Relaxed structures: Y3Pd12Bi

One point defect at a time was put into Y3Pd12Bi: Pd vacancy (site 5 of 5); Y interstitial. The perfect cell has 32 atoms. Its lattice was held, and the atoms relaxed.

Y3Pd12Bi (P4/mmm), relaxed in r2SCAN:
{"group": "P4/mmm", "cell": {"a": 4.092, "c": 16.404}, "sites": [["Bi", "1b", 0, 0, 0.5], ["Pd", "1c", 0.5, 0.5, 0], ["Pd", "1d", 0.5, 0.5, 0.5], ["Pd", "2h", 0.5, 0.5, 0.2529], ["Pd", "4i", 0, 0.5, 0.1253], ["Pd", "4i", 0, 0.5, 0.3761], ["Y", "1a", 0, 0, 0], ["Y", "2g", 0, 0, 0.2481]]}

Y3Pd12Bi (P4/mmm), relaxed in PBEsol:
{"group": "P4/mmm", "cell": {"a": 4.055, "c": 16.26}, "sites": [["Bi", "1b", 0, 0, 0.5], ["Pd", "1c", 0.5, 0.5, 0], ["Pd", "1d", 0.5, 0.5, 0.5], ["Pd", "2h", 0.5, 0.5, 0.2529], ["Pd", "4i", 0, 0.5, 0.1254], ["Pd", "4i", 0, 0.5, 0.3761], ["Y", "1a", 0, 0, 0], ["Y", "2g", 0, 0, 0.2481]]}

Y3Pd12Bi (P4/mmm), relaxed in r2SCAN+SOC:
{"group": "P4/mmm", "cell": {"a": 4.09, "c": 16.42}, "sites": [["Bi", "1b", 0, 0, 0.5], ["Pd", "1c", 0.5, 0.5, 0], ["Pd", "1d", 0.5, 0.5, 0.5], ["Pd", "2h", 0.5, 0.5, 0.2525], ["Pd", "4i", 0, 0.5, 0.1252], ["Pd", "4i", 0, 0.5, 0.3757], ["Y", "1a", 0, 0, 0], ["Y", "2g", 0, 0, 0.2482]]}

A neutral Pd vacancy (site 5 of 5) in Y3Pd12Bi (P4/mmm), 32-atom cell, relaxed in r2SCAN:
31
Lattice="-4.0917 4.0917 0 -4.0917 -4.0917 0 4.0917 0 16.4037" pbc="T T T"
Pd -2.05 -2.046 0.016
Y -4.092 0.007 0.013
Pd -2.042 2.046 0.016
Y -4.092 4.084 0.013
Pd -4.092 -2.046 2.085
Pd -6.138 0 2.091
Pd -2.046 0 2.091
Pd -4.092 2.046 2.085
Y -4.092 -0.064 4.125
Y 0 0.064 4.125
Pd -2.003 -2.046 4.156
Pd -2.088 2.046 4.156
Pd -6.138 0 6.168
Pd -2.046 0 6.168
Pd -4.092 2.046 6.17
Pd -2.063 -2.046 8.176
Bi -4.092 -0.045 8.157
Bi 0 0.045 8.157
Pd -2.029 2.046 8.176
Pd 0 -2.046 10.185
Pd -2.046 0 10.204
Pd 2.046 0 10.204
Pd 0 2.046 10.226
Pd -2.046 -2.046 12.237
Pd -2.046 2.046 12.237
Y -4.092 0.007 12.322
Y 0 -0.007 12.322
Pd -2.046 0 14.35
Pd 2.046 0 14.35
Pd 0 2.046 14.347
Pd 0 -2.046 14.353

A neutral Pd vacancy (site 5 of 5) in Y3Pd12Bi (P4/mmm), 32-atom cell, relaxed in PBEsol:
31
Lattice="-4.0552 4.0552 0 -4.0552 -4.0552 0 4.0552 0 16.2599" pbc="T T T"
Pd -2.031 -2.028 0.016
Y -4.055 0.007 0.013
Pd -2.024 2.028 0.016
Y -4.055 4.048 0.013
Pd -4.055 -2.028 2.066
Pd -6.083 0 2.073
Pd -2.028 0 2.073
Pd -4.055 2.028 2.068
Pd -1.98 -2.028 4.117
Y -4.055 -0.069 4.09
Y 0 0.069 4.09
Pd -2.075 2.028 4.117
Pd -6.083 0 6.115
Pd -2.028 0 6.115
Pd -4.055 2.028 6.115
Pd -2.029 -2.028 8.112
Bi -4.055 -0.054 8.08
Bi 0 0.054 8.08
Pd -2.026 2.028 8.112
Pd 0 -2.028 10.101
Pd -2.028 0 10.114
Pd 2.028 0 10.114
Pd 0 2.028 10.134
Pd -2.028 -2.028 12.129
Pd -2.027 2.028 12.129
Y -4.055 0.007 12.215
Y 0 -0.007 12.215
Pd 0 -2.028 14.226
Pd -2.028 0 14.223
Pd 2.028 0 14.223
Pd 0 2.028 14.22

A neutral Pd vacancy (site 5 of 5) in Y3Pd12Bi (P4/mmm), 32-atom cell, relaxed in r2SCAN+SOC:
31
Lattice="-4.0903 4.0903 0 -4.0903 -4.0903 0 4.0903 0 16.4202" pbc="T T T"
Pd -2.049 -2.045 0.015
Y -4.09 0.007 0.013
Pd -2.041 2.045 0.015
Y -4.09 4.083 0.013
Pd -4.09 -2.045 2.085
Pd -6.135 0 2.09
Pd -2.045 0 2.09
Pd -4.09 2.045 2.085
Y -4.09 -0.066 4.131
Y 0 0.066 4.131
Pd -2.001 -2.045 4.151
Pd -2.089 2.045 4.151
Pd -6.135 0 6.166
Pd -2.045 0 6.166
Pd -4.09 2.045 6.167
Pd -2.057 -2.045 8.183
Bi -4.09 -0.049 8.165
Bi 0 0.049 8.165
Pd -2.034 2.045 8.183
Pd 0 -2.045 10.206
Pd -2.045 0 10.223
Pd 2.045 0 10.223
Pd 0 2.045 10.242
Pd -2.046 -2.045 12.259
Y -4.09 0.007 12.333
Y 0 -0.007 12.333
Pd -2.044 2.045 12.259
Pd 0 -2.045 14.37
Pd -2.045 0 14.366
Pd 2.045 0 14.366
Pd 0 2.045 14.364

A neutral Y interstitial in Y3Pd12Bi (P4/mmm), 32-atom cell, relaxed in r2SCAN:
{"group": "I4mm", "cell": {"a": 5.787, "c": 32.807}, "sites": [["Bi", "2a", 0, 0, 0.2113], ["Bi", "2a", 0, 0, 0.7534], ["Pd", "4b", 0, 0.5, 0.0017], ["Pd", "4b", 0, 0.5, 0.1209], ["Pd", "4b", 0, 0.5, 0.2545], ["Pd", "4b", 0, 0.5, 0.3823], ["Pd", "8c", 0.2231, 0.2231, 0.6797], ["Pd", "8c", 0.2278, 0.2278, 0.824], ["Pd", "8c", 0.2476, 0.2476, 0.0603], ["Pd", "8c", 0.2481, 0.2481, 0.4431], ["Y", "2a", 0, 0, 0.0009], ["Y", "2a", 0, 0, 0.118], ["Y", "2a", 0, 0, 0.2913], ["Y", "2a", 0, 0, 0.3865], ["Y", "2a", 0, 0, 0.5019], ["Y", "2a", 0, 0, 0.6141], ["Y", "2a", 0, 0, 0.8883]]}

A neutral Y interstitial in Y3Pd12Bi (P4/mmm), 32-atom cell, relaxed in PBEsol:
{"group": "I4mm", "cell": {"a": 5.735, "c": 32.52}, "sites": [["Bi", "2a", 0, 0, 0.2124], ["Bi", "2a", 0, 0, 0.753], ["Pd", "4b", 0, 0.5, 0.0018], ["Pd", "4b", 0, 0.5, 0.1211], ["Pd", "4b", 0, 0.5, 0.2531], ["Pd", "4b", 0, 0.5, 0.3822], ["Pd", "8c", 0.2242, 0.2242, 0.6798], ["Pd", "8c", 0.2273, 0.2273, 0.8238], ["Pd", "8c", 0.2474, 0.2474, 0.0606], ["Pd", "8c", 0.248, 0.248, 0.4431], ["Y", "2a", 0, 0, 0.0011], ["Y", "2a", 0, 0, 0.1184], ["Y", "2a", 0, 0, 0.2919], ["Y", "2a", 0, 0, 0.3863], ["Y", "2a", 0, 0, 0.502], ["Y", "2a", 0, 0, 0.6143], ["Y", "2a", 0, 0, 0.8884]]}

A neutral Y interstitial in Y3Pd12Bi (P4/mmm), 32-atom cell, relaxed in r2SCAN+SOC:
{"group": "I4mm", "cell": {"a": 5.785, "c": 32.84}, "sites": [["Bi", "2a", 0, 0, 0.2112], ["Bi", "2a", 0, 0, 0.7531], ["Pd", "4b", 0, 0.5, 0.0017], ["Pd", "4b", 0, 0.5, 0.1206], ["Pd", "4b", 0, 0.5, 0.2555], ["Pd", "4b", 0, 0.5, 0.3824], ["Pd", "8c", 0.2232, 0.2232, 0.6794], ["Pd", "8c", 0.2281, 0.2281, 0.8241], ["Pd", "8c", 0.2475, 0.2475, 0.0602], ["Pd", "8c", 0.2481, 0.2481, 0.4431], ["Y", "2a", 0, 0, 0.0009], ["Y", "2a", 0, 0, 0.1181], ["Y", "2a", 0, 0, 0.2911], ["Y", "2a", 0, 0, 0.3864], ["Y", "2a", 0, 0, 0.5018], ["Y", "2a", 0, 0, 0.614], ["Y", "2a", 0, 0, 0.8883]]}
